Relaxed structures: CaLa2ZrO6

In CaLa2ZrO6, every Zr atom was replaced by Ti or Hf. Each began in the structure of CaLa2ZrO6, and the atoms and the lattice relaxed within its symmetry.

CaLa2ZrO6 (R-3), relaxed in HSE06 (VASP):
{"group": "R-3", "cell": {"a": 5.98, "c": 14.458}, "sites": [["Ca", "3a", 0, 0, 0], ["La", "6c", 0, 0, 0.2699], ["O", "18f", 0.0363, 0.296, 0.5875], ["Zr", "3b", 0, 0, 0.5]]}

CaLa2ZrO6 (R-3), relaxed in r2SCAN (VASP):
{"group": "R-3", "cell": {"a": 5.991, "c": 14.404}, "sites": [["Ca", "3a", 0, 0, 0], ["La", "6c", 0, 0, 0.267], ["O", "18f", 0.0346, 0.4063, 0.2536], ["Zr", "3b", 0, 0, 0.5]]}

CaLa2ZrO6 (R-3), relaxed in MS2 (VASP):
{"group": "R-3", "cell": {"a": 5.964, "c": 14.364}, "sites": [["Ca", "3a", 0, 0, 0], ["La", "6c", 0, 0, 0.2671], ["O", "18f", 0.0337, 0.406, 0.254], ["Zr", "3b", 0, 0, 0.5]]}

CaLa2ZrO6 (R-3), relaxed in vdW-DF-cx (SIESTA):
{"group": "R-3", "cell": {"a": 5.977, "c": 14.223}, "sites": [["Ca", "3a", 0, 0, 0], ["La", "6c", 0, 0, 0.2648], ["O", "18f", 0.0321, 0.4079, 0.2539], ["Zr", "3b", 0, 0, 0.5]]}

CaLa2TiO6 (R-3), relaxed in HSE06 (VASP):
{"group": "R-3", "cell": {"a": 5.849, "c": 13.751}, "sites": [["Ca", "3a", 0, 0, 0], ["La", "6c", 0, 0, 0.2622], ["O", "18f", 0.0404, 0.4206, 0.25], ["Ti", "3b", 0, 0, 0.5]]}

CaLa2TiO6 (R-3), relaxed in PBEsol (VASP):
{"group": "R-3", "cell": {"a": 5.833, "c": 13.641}, "sites": [["Ca", "3a", 0, 0, 0], ["La", "6c", 0, 0, 0.2615], ["O", "18f", 0.039, 0.4198, 0.2505], ["Ti", "3b", 0, 0, 0.5]]}

CaLa2HfO6 (R-3), relaxed in PBEsol (VASP):
{"group": "R-3", "cell": {"a": 5.94, "c": 14.2}, "sites": [["Ca", "3a", 0, 0, 0], ["Hf", "3b", 0, 0, 0.5], ["La", "6c", 0, 0, 0.267], ["O", "18f", 0.0359, 0.4084, 0.2537]]}

CaLa2HfO6 (R-3), relaxed in r2SCAN (VASP):
{"group": "R-3", "cell": {"a": 5.966, "c": 14.269}, "sites": [["Ca", "3a", 0, 0, 0], ["Hf", "3b", 0, 0, 0.5], ["La", "6c", 0, 0, 0.2647], ["O", "18f", 0.0347, 0.4084, 0.2525]]}

CaLa2HfO6 (R-3), relaxed in MS2 (VASP):
{"group": "R-3", "cell": {"a": 5.939, "c": 14.22}, "sites": [["Ca", "3a", 0, 0, 0], ["Hf", "3b", 0, 0, 0.5], ["La", "6c", 0, 0, 0.265], ["O", "18f", 0.0338, 0.4082, 0.253]]}

CaLa2HfO6 (R-3), relaxed in vdW-DF-cx (SIESTA):
{"group": "R-3", "cell": {"a": 5.963, "c": 14.148}, "sites": [["Ca", "3a", 0, 0, 0], ["Hf", "3b", 0, 0, 0.5], ["La", "6c", 0, 0, 0.2637], ["O", "18f", 0.0324, 0.4093, 0.2533]]}

CaLa2TiO6 (R-3), held on the lattice of CaLa2ZrO6, relaxed in HSE06 (VASP):
{"group": "R-3", "cell": {"a": 5.98, "c": 14.461}, "sites": [["Ca", "3a", 0, 0, 0], ["La", "6c", 0, 0, 0.2729], ["O", "18f", 0.0374, 0.2832, 0.5845], ["Ti", "3b", 0, 0, 0.5]]}

CaLa2TiO6 (R-3), held on the lattice of CaLa2ZrO6, relaxed in PBEsol (VASP):
{"group": "R-3", "cell": {"a": 5.959, "c": 14.321}, "sites": [["Ca", "3a", 0, 0, 0], ["La", "6c", 0, 0, 0.2721], ["O", "18f", 0.0388, 0.285, 0.5851], ["Ti", "3b", 0, 0, 0.5]]}

CaLa2TiO6 (R-3), held on the lattice of CaLa2ZrO6, relaxed in r2SCAN (VASP):
{"group": "R-3", "cell": {"a": 5.991, "c": 14.398}, "sites": [["Ca", "3a", 0, 0, 0], ["La", "6c", 0, 0, 0.27], ["O", "18f", 0.04, 0.2861, 0.5843], ["Ti", "3b", 0, 0, 0.5]]}
